Relaxed structures: BaFeO3

In BaFeO3, one Fe atom in 6 (site 1 of 2) was replaced by Ge, Se or Ag. All runs used one cell of 30 atoms, in which the atoms and the lattice relaxed.

Ge substituting for Fe (site 1 of 2) in BaFeO3 (P63/mmc), 1 in 6, spin-polarized, relaxed in r2SCAN:
{"group": "P-3m1", "cell": {"a": 5.643, "c": 13.77}, "sites": [["Ba", "2c", 0, 0, 0.2519], ["Ba", "2d", "1/3", "2/3", 0.0942], ["Ba", "2d", "1/3", "2/3", 0.4108], ["Fe", "1b", 0, 0, 0.5], ["Fe", "2d", "1/3", "2/3", 0.6582], ["Fe", "2d", "1/3", "2/3", 0.8496], ["Ge", "1a", 0, 0, 0], ["O", "6i", 0.0385, 0.5192, 0.7446], ["O", "6i", 0.1621, 0.3242, 0.9202], ["O", "6i", 0.1718, 0.3437, 0.5825]]}

Ge substituting for Fe (site 1 of 2) in BaFeO3 (P63/mmc), 1 in 6, spin-polarized, relaxed in PBEsol (doubtful):
{"group": "P-3m1", "cell": {"a": 5.563, "c": 13.545}, "sites": [["Ba", "2c", 0, 0, 0.2502], ["Ba", "2d", "1/3", "2/3", 0.0894], ["Ba", "2d", "1/3", "2/3", 0.4108], ["Fe", "1b", 0, 0, 0.5], ["Fe", "2d", "1/3", "2/3", 0.6558], ["Fe", "2d", "1/3", "2/3", 0.8416], ["Ge", "1a", 0, 0, 0], ["O", "6i", 0.042, 0.521, 0.7526], ["O", "6i", 0.1655, 0.331, 0.9196], ["O", "6i", 0.1712, 0.3424, 0.5829]]}

Ge substituting for Fe (site 1 of 2) in BaFeO3 (P63/mmc), 1 in 6, spin-polarized, relaxed in HSE06:
{"group": "P-3m1", "cell": {"a": 5.635, "c": 13.777}, "sites": [["Ba", "2c", 0, 0, 0.2522], ["Ba", "2d", "1/3", "2/3", 0.0934], ["Ba", "2d", "1/3", "2/3", 0.4112], ["Fe", "1b", 0, 0, 0.5], ["Fe", "2d", "1/3", "2/3", 0.6576], ["Fe", "2d", "1/3", "2/3", 0.8493], ["Ge", "1a", 0, 0, 0], ["O", "6i", 0.0401, 0.5201, 0.7442], ["O", "6i", 0.1619, 0.3238, 0.9204], ["O", "6i", 0.1724, 0.3448, 0.583]]}

Se substituting for Fe (site 1 of 2) in BaFeO3 (P63/mmc), 1 in 6, spin-polarized, relaxed in r2SCAN:
{"group": "P-3m1", "cell": {"a": 5.673, "c": 13.851}, "sites": [["Ba", "2c", 0, 0, 0.2556], ["Ba", "2d", "1/3", "2/3", 0.0976], ["Ba", "2d", "1/3", "2/3", 0.4114], ["Fe", "1b", 0, 0, 0.5], ["Fe", "2d", "1/3", "2/3", 0.657], ["Fe", "2d", "1/3", "2/3", 0.8457], ["O", "6i", 0.0368, 0.5184, 0.7423], ["O", "6i", 0.163, 0.3259, 0.9191], ["O", "6i", 0.1718, 0.3436, 0.5819], ["Se", "1a", 0, 0, 0]]}

Se substituting for Fe (site 1 of 2) in BaFeO3 (P63/mmc), 1 in 6, spin-polarized, relaxed in PBEsol (doubtful):
{"group": "P-3m1", "cell": {"a": 5.598, "c": 13.63}, "sites": [["Ba", "2c", 0, 0, 0.2532], ["Ba", "2d", "1/3", "2/3", 0.0914], ["Ba", "2d", "1/3", "2/3", 0.4115], ["Fe", "1b", 0, 0, 0.5], ["Fe", "2d", "1/3", "2/3", 0.6541], ["Fe", "2d", "1/3", "2/3", 0.8373], ["O", "6i", 0.0403, 0.5201, 0.7499], ["O", "6i", 0.1703, 0.3405, 0.9167], ["O", "6i", 0.1712, 0.3425, 0.5821], ["Se", "1a", 0, 0, 0]]}

Se substituting for Fe (site 1 of 2) in BaFeO3 (P63/mmc), 1 in 6, spin-polarized, relaxed in HSE06:
{"group": "P-3m1", "cell": {"a": 5.66, "c": 13.836}, "sites": [["Ba", "2c", 0, 0, 0.2561], ["Ba", "2d", "1/3", "2/3", 0.0977], ["Ba", "2d", "1/3", "2/3", 0.4117], ["Fe", "1b", 0, 0, 0.5], ["Fe", "2d", "1/3", "2/3", 0.6571], ["Fe", "2d", "1/3", "2/3", 0.8463], ["O", "6i", 0.0385, 0.5192, 0.7425], ["O", "6i", 0.1608, 0.3216, 0.9205], ["O", "6i", 0.1724, 0.3448, 0.5826], ["Se", "1a", 0, 0, 0]]}

Ag substituting for Fe (site 1 of 2) in BaFeO3 (P63/mmc), 1 in 6, spin-polarized, relaxed in r2SCAN:
{"group": "P-3m1", "cell": {"a": 5.692, "c": 14.009}, "sites": [["Ag", "1a", 0, 0, 0], ["Ba", "2c", 0, 0, 0.2541], ["Ba", "2d", "1/3", "2/3", 0.0893], ["Ba", "2d", "1/3", "2/3", 0.4113], ["Fe", "1b", 0, 0, 0.5], ["Fe", "2d", "1/3", "2/3", 0.6529], ["Fe", "2d", "1/3", "2/3", 0.8376], ["O", "6i", 0.0435, 0.5217, 0.7392], ["O", "6i", 0.1722, 0.3444, 0.5801], ["O", "6i", 0.1804, 0.3609, 0.902]]}

Ag substituting for Fe (site 1 of 2) in BaFeO3 (P63/mmc), 1 in 6, spin-polarized, relaxed in PBEsol:
{"group": "P-3m1", "cell": {"a": 5.633, "c": 13.878}, "sites": [["Ag", "1a", 0, 0, 0], ["Ba", "2c", 0, 0, 0.2553], ["Ba", "2d", "1/3", "2/3", 0.0939], ["Ba", "2d", "1/3", "2/3", 0.4115], ["Fe", "1b", 0, 0, 0.5], ["Fe", "2d", "1/3", "2/3", 0.6531], ["Fe", "2d", "1/3", "2/3", 0.8381], ["O", "6i", 0.04, 0.52, 0.7408], ["O", "6i", 0.1715, 0.343, 0.5799], ["O", "6i", 0.1776, 0.3551, 0.9019]]}

Ag substituting for Fe (site 1 of 2) in BaFeO3 (P63/mmc), 1 in 6, spin-polarized, relaxed in HSE06:
{"group": "P-3m1", "cell": {"a": 5.688, "c": 14.061}, "sites": [["Ag", "1a", 0, 0, 0], ["Ba", "2c", 0, 0, 0.2549], ["Ba", "2d", "1/3", "2/3", 0.0878], ["Ba", "2d", "1/3", "2/3", 0.4119], ["Fe", "1b", 0, 0, 0.5], ["Fe", "2d", "1/3", "2/3", 0.6518], ["Fe", "2d", "1/3", "2/3", 0.8361], ["O", "6i", 0.046, 0.523, 0.738], ["O", "6i", 0.1728, 0.3457, 0.5804], ["O", "6i", 0.182, 0.364, 0.9005]]}
